Relaxed structures: Nb2Ta

A uniaxial stress strained Nb2Ta along [100]. Positive strain is tensile. Indices refer to the conventional cell of the ordered crystal (C2/m). On the cubic axes of the simpler crystal in which Nb and Ta aren't told apart, [100] is of the type <110>. The atoms and the rest of the lattice relaxed, so that the only stress is the imposed one.

Nb2Ta (C2/m), relaxed in LDA (VASP):
{"group": "C2/m", "cell": {"a": 4.594, "b": 4.591, "c": 5.39, "beta": 115.02}, "sites": [["Nb", "4i", 0.1678, 0.5, 0.3358], ["Ta", "2a", 0, 0, 0]]}

Nb2Ta (C2/m), relaxed in r2SCAN+SOC (our DFT code):
{"group": "C2/m", "cell": {"a": 4.665, "b": 4.664, "c": 5.479, "beta": 115.03}, "sites": [["Nb", "4i", 0.1681, 0.5, 0.3365], ["Ta", "2a", 0, 0, 0]]}

Nb2Ta (C2/m), relaxed in MS1 (VASP):
{"group": "C2/m", "cell": {"a": 4.643, "b": 4.644, "c": 5.451, "beta": 115.17}, "sites": [["Nb", "4i", 0.1674, 0.5, 0.3349], ["Ta", "2a", 0, 0, 0]]}

Nb2Ta (C2/m), relaxed in HSE06 (our DFT code):
{"group": "C2/m", "cell": {"a": 4.658, "b": 4.672, "c": 5.459, "beta": 115.15}, "sites": [["Nb", "4i", 0.1693, 0.5, 0.3387], ["Ta", "2a", 0, 0, 0]]}

Nb2Ta (C2/m), relaxed in rev-vdW-DF2 (CP2K):
{"group": "C2/m", "cell": {"a": 4.652, "b": 4.655, "c": 5.471, "beta": 115.13}, "sites": [["Nb", "4i", 0.1682, 0.5, 0.3363], ["Ta", "2a", 0, 0, 0]]}

Nb2Ta (C2/m), +0.5% uniaxial strain along [100], relaxed in r2SCAN (our DFT code):
{"group": "C2/m", "cell": {"a": 4.688, "b": 4.654, "c": 5.481, "beta": 115.19}, "sites": [["Nb", "4i", 0.168, 0.5, 0.3363], ["Ta", "2a", 0, 0, 0]]}

Nb2Ta (C2/m), +0.5% uniaxial strain along [100], relaxed in PBEsol (our DFT code) (doubtful: it relaxed to a cell whose proportions differ from the given one's by over 8%):
{"group": "Fmmm", "cell": {"a": 4.614, "b": 4.648, "c": 9.834}, "sites": [["Nb", "8i", 0, 0, 0.332], ["Ta", "4a", 0, 0, 0]]}

Nb2Ta (C2/m), +0.5% uniaxial strain along [100], relaxed in LDA (VASP):
{"group": "C2/m", "cell": {"a": 4.617, "b": 4.574, "c": 5.394, "beta": 115.19}, "sites": [["Nb", "4i", 0.1679, 0.5, 0.3358], ["Ta", "2a", 0, 0, 0]]}

Nb2Ta (C2/m), +0.5% uniaxial strain along [100], relaxed in r2SCAN+SOC (our DFT code):
{"group": "C2/m", "cell": {"a": 4.688, "b": 4.653, "c": 5.478, "beta": 115.19}, "sites": [["Nb", "4i", 0.1681, 0.5, 0.3365], ["Ta", "2a", 0, 0, 0]]}

Nb2Ta (C2/m), +0.5% uniaxial strain along [100], relaxed in MS1 (VASP):
{"group": "C2/m", "cell": {"a": 4.666, "b": 4.63, "c": 5.45, "beta": 115.24}, "sites": [["Nb", "4i", 0.1673, 0.5, 0.3349], ["Ta", "2a", 0, 0, 0]]}

Nb2Ta (C2/m), +0.5% uniaxial strain along [100], relaxed in HSE06 (our DFT code):
{"group": "C2/m", "cell": {"a": 4.683, "b": 4.659, "c": 5.459, "beta": 115.3}, "sites": [["Nb", "4i", 0.1693, 0.5, 0.3385], ["Ta", "2a", 0, 0, 0]]}

Nb2Ta (C2/m), +0.5% uniaxial strain along [100], relaxed in rev-vdW-DF2 (CP2K):
{"group": "C2/m", "cell": {"a": 4.676, "b": 4.642, "c": 5.47, "beta": 115.26}, "sites": [["Nb", "4i", 0.1681, 0.5, 0.3362], ["Ta", "2a", 0, 0, 0]]}

Nb2Ta (C2/m), +1% uniaxial strain along [100], relaxed in r2SCAN (our DFT code):
{"group": "C2/m", "cell": {"a": 4.711, "b": 4.643, "c": 5.48, "beta": 115.34}, "sites": [["Nb", "4i", 0.168, 0.5, 0.3363], ["Ta", "2a", 0, 0, 0]]}

Nb2Ta (C2/m), +1% uniaxial strain along [100], relaxed in PBEsol (our DFT code) (doubtful: it relaxed to a cell whose proportions differ from the given one's by over 8%):
{"group": "C2/m", "cell": {"a": 4.671, "b": 4.6, "c": 5.438, "beta": 115.39}, "sites": [["Nb", "4i", 0.1679, 0.5, 0.336], ["Ta", "2a", 0, 0, 0]]}

Nb2Ta (C2/m), +1% uniaxial strain along [100], relaxed in LDA (VASP):
{"group": "C2/m", "cell": {"a": 4.64, "b": 4.557, "c": 5.399, "beta": 115.37}, "sites": [["Nb", "4i", 0.1679, 0.5, 0.3358], ["Ta", "2a", 0, 0, 0]]}

Nb2Ta (C2/m), +1% uniaxial strain along [100], relaxed in r2SCAN+SOC (our DFT code):
{"group": "C2/m", "cell": {"a": 4.711, "b": 4.643, "c": 5.477, "beta": 115.33}, "sites": [["Nb", "4i", 0.1681, 0.5, 0.3365], ["Ta", "2a", 0, 0, 0]]}

Nb2Ta (C2/m), +1% uniaxial strain along [100], relaxed in MS1 (VASP):
{"group": "C2/m", "cell": {"a": 4.689, "b": 4.615, "c": 5.449, "beta": 115.32}, "sites": [["Nb", "4i", 0.1673, 0.5, 0.3349], ["Ta", "2a", 0, 0, 0]]}

Nb2Ta (C2/m), +1% uniaxial strain along [100], relaxed in HSE06 (our DFT code):
{"group": "C2/m", "cell": {"a": 4.707, "b": 4.647, "c": 5.461, "beta": 115.45}, "sites": [["Nb", "4i", 0.1692, 0.5, 0.3385], ["Ta", "2a", 0, 0, 0]]}

Nb2Ta (C2/m), +1% uniaxial strain along [100], relaxed in rev-vdW-DF2 (CP2K):
{"group": "C2/m", "cell": {"a": 4.699, "b": 4.627, "c": 5.471, "beta": 115.36}, "sites": [["Nb", "4i", 0.168, 0.5, 0.3362], ["Ta", "2a", 0, 0, 0]]}

Nb2Ta (C2/m), +1.5% uniaxial strain along [100], relaxed in r2SCAN (our DFT code):
{"group": "C2/m", "cell": {"a": 4.735, "b": 4.631, "c": 5.48, "beta": 115.48}, "sites": [["Nb", "4i", 0.168, 0.5, 0.3363], ["Ta", "2a", 0, 0, 0]]}

Nb2Ta (C2/m), +1.5% uniaxial strain along [100], relaxed in PBEsol (our DFT code) (doubtful: it relaxed to a cell whose proportions differ from the given one's by over 8%):
{"group": "C2/m", "cell": {"a": 4.694, "b": 4.584, "c": 5.439, "beta": 115.49}, "sites": [["Nb", "4i", 0.1679, 0.5, 0.336], ["Ta", "2a", 0, 0, 0]]}

Nb2Ta (C2/m), +1.5% uniaxial strain along [100], relaxed in LDA (VASP):
{"group": "C2/m", "cell": {"a": 4.663, "b": 4.54, "c": 5.405, "beta": 115.53}, "sites": [["Nb", "4i", 0.1679, 0.5, 0.3357], ["Ta", "2a", 0, 0, 0]]}

Nb2Ta (C2/m), +1.5% uniaxial strain along [100], relaxed in r2SCAN+SOC (our DFT code):
{"group": "C2/m", "cell": {"a": 4.735, "b": 4.631, "c": 5.477, "beta": 115.46}, "sites": [["Nb", "4i", 0.1681, 0.5, 0.3365], ["Ta", "2a", 0, 0, 0]]}

Nb2Ta (C2/m), +1.5% uniaxial strain along [100], relaxed in MS1 (VASP):
{"group": "C2/m", "cell": {"a": 4.712, "b": 4.598, "c": 5.452, "beta": 115.41}, "sites": [["Nb", "4i", 0.1673, 0.5, 0.3349], ["Ta", "2a", 0, 0, 0]]}

Nb2Ta (C2/m), +1.5% uniaxial strain along [100], relaxed in HSE06 (our DFT code):
{"group": "C2/m", "cell": {"a": 4.73, "b": 4.63, "c": 5.466, "beta": 115.59}, "sites": [["Nb", "4i", 0.1692, 0.5, 0.3385], ["Ta", "2a", 0, 0, 0]]}

Nb2Ta (C2/m), +1.5% uniaxial strain along [100], relaxed in rev-vdW-DF2 (CP2K):
{"group": "C2/m", "cell": {"a": 4.723, "b": 4.612, "c": 5.472, "beta": 115.47}, "sites": [["Nb", "4i", 0.168, 0.5, 0.3362], ["Ta", "2a", 0, 0, 0]]}

Nb2Ta (C2/m), +1.5% uniaxial strain along [100], other dimensions held, relaxed in r2SCAN (our DFT code):
{"group": "C2/m", "cell": {"a": 4.734, "b": 4.665, "c": 5.499, "beta": 115.42}, "sites": [["Nb", "4i", 0.168, 0.5, 0.3363], ["Ta", "2a", 0, 0, 0]]}

Nb2Ta (C2/m), +1.5% uniaxial strain along [100], other dimensions held, relaxed in PBEsol (our DFT code) (doubtful: it relaxed to a cell whose proportions differ from the given one's by over 8%):
{"group": "C2/m", "cell": {"a": 4.694, "b": 4.627, "c": 5.45, "beta": 115.44}, "sites": [["Nb", "4i", 0.168, 0.5, 0.336], ["Ta", "2a", 0, 0, 0]]}

Nb2Ta (C2/m), +1.5% uniaxial strain along [100], other dimensions held, relaxed in LDA (VASP):
{"group": "C2/m", "cell": {"a": 4.663, "b": 4.591, "c": 5.409, "beta": 115.45}, "sites": [["Nb", "4i", 0.1679, 0.5, 0.3357], ["Ta", "2a", 0, 0, 0]]}

Nb2Ta (C2/m), +1.5% uniaxial strain along [100], other dimensions held, relaxed in r2SCAN+SOC (our DFT code):
{"group": "C2/m", "cell": {"a": 4.735, "b": 4.664, "c": 5.495, "beta": 115.4}, "sites": [["Nb", "4i", 0.168, 0.5, 0.3364], ["Ta", "2a", 0, 0, 0]]}

Nb2Ta (C2/m), +1.5% uniaxial strain along [100], other dimensions held, relaxed in MS1 (VASP):
{"group": "C2/m", "cell": {"a": 4.712, "b": 4.644, "c": 5.466, "beta": 115.48}, "sites": [["Nb", "4i", 0.1673, 0.5, 0.3349], ["Ta", "2a", 0, 0, 0]]}

Nb2Ta (C2/m), +1.5% uniaxial strain along [100], other dimensions held, relaxed in HSE06 (our DFT code):
{"group": "C2/m", "cell": {"a": 4.73, "b": 4.671, "c": 5.476, "beta": 115.49}, "sites": [["Nb", "4i", 0.1692, 0.5, 0.3384], ["Ta", "2a", 0, 0, 0]]}

Nb2Ta (C2/m), +1.5% uniaxial strain along [100], other dimensions held, relaxed in rev-vdW-DF2 (CP2K):
{"group": "C2/m", "cell": {"a": 4.723, "b": 4.655, "c": 5.486, "beta": 115.46}, "sites": [["Nb", "4i", 0.168, 0.5, 0.3362], ["Ta", "2a", 0, 0, 0]]}
